Relaxed structures: Y2ScAlN4

In Y2ScAlN4, one N atom in 16 (next to 3 Al and 3 Y) was replaced by C, O or Si. All runs used one cell of 32 atoms, in which the atoms and the lattice relaxed.

C substituting for N (next to 3 Al and 3 Y) in Y2ScAlN4 (R-3m), 1 in 16, spin-polarized, relaxed in PBE:
{"group": "R3m", "cell": {"a": 6.604, "c": 31.668}, "sites": [["Al", "3a", 0, 0, 0.5019], ["Al", "9b", 0.0176, 0.5088, 0.4981], ["C", "3a", 0, 0, 0.1354], ["N", "3a", 0, 0, 0.3743], ["N", "3a", 0, 0, 0.6265], ["N", "3a", 0, 0, 0.868], ["N", "9b", 0.1675, 0.3351, 0.9595], ["N", "9b", 0.1677, 0.3353, 0.7073], ["N", "9b", 0.1692, 0.3384, 0.4646], ["N", "9b", 0.1713, 0.3426, 0.2028], ["Sc", "3a", 0, 0, 0.0007], ["Sc", "9b", 0.0023, 0.5012, 0.9994], ["Y", "3a", 0, 0, 0.2439], ["Y", "3a", 0, 0, 0.7507], ["Y", "9b", 0.1669, 0.3339, 0.5809], ["Y", "9b", 0.1679, 0.3358, 0.0869]]}

O substituting for N (next to 3 Al and 3 Y) in Y2ScAlN4 (R-3m), 1 in 16, relaxed in PBE:
{"group": "R3m", "cell": {"a": 6.55, "c": 31.848}, "sites": [["Al", "3a", 0, 0, 0.5004], ["Al", "9b", 0.0198, 0.5099, 0.5015], ["N", "3a", 0, 0, 0.3747], ["N", "3a", 0, 0, 0.6262], ["N", "3a", 0, 0, 0.8687], ["N", "9b", 0.002, 0.501, 0.867], ["N", "9b", 0.1669, 0.3339, 0.9593], ["N", "9b", 0.1675, 0.3351, 0.7075], ["N", "9b", 0.1688, 0.3376, 0.4652], ["O", "3a", 0, 0, 0.1287], ["Sc", "3a", 0, 0, 0.0002], ["Sc", "9b", 0.001, 0.5005, 0.9999], ["Y", "3a", 0, 0, 0.2465], ["Y", "3a", 0, 0, 0.7515], ["Y", "9b", 0.0014, 0.5007, 0.2484], ["Y", "9b", 0.1676, 0.3352, 0.0855]]}

Si substituting for N (next to 3 Al and 3 Y) in Y2ScAlN4 (R-3m), 1 in 16, relaxed in PBE:
32
Lattice="3.3995 -0.1157 -5.8753 3.3819 0.2717 5.8651 -3.6405 -10.7912 1.6078" pbc="T T T"
N 1.841 -4.193 -2.908
N -0.276 -9.518 -2.363
Al 2.884 -5.733 -2.357
N 3.436 -1.31 -1.95
N 1.558 -6.885 -1.57
Sc -1.89 -10.786 -1.325
Y 1.845 -2.721 -0.969
Y -0.242 -8.004 -0.469
Sc 0.021 -0.063 -0.037
Si 0.01 -5.052 0.116
N 3.512 -3.907 0.265
N -1.89 -9.497 0.533
N 1.417 -9.381 0.538
N 5.176 -1.118 0.94
N 1.733 -1.189 0.968
Al 2.136 -4.844 1.145
N -0.552 -6.35 1.445
Al 4.664 -5.01 1.397
Sc -0.234 -10.681 1.56
N 3.134 -6.281 1.828
Y 0.091 -2.579 2.025
Y 3.5 -2.351 2.046
Y -2.013 -8.095 2.495
Y 1.411 -7.996 2.468
N 1.851 -3.879 2.835
N -0.228 -9.395 3.492
Al 2.626 -5.39 3.646
N 3.431 -1.065 3.983
N 1.141 -6.475 4.18
Sc -1.925 -10.62 4.549
Y 1.713 -2.543 4.931
Y -0.263 -7.887 5.402
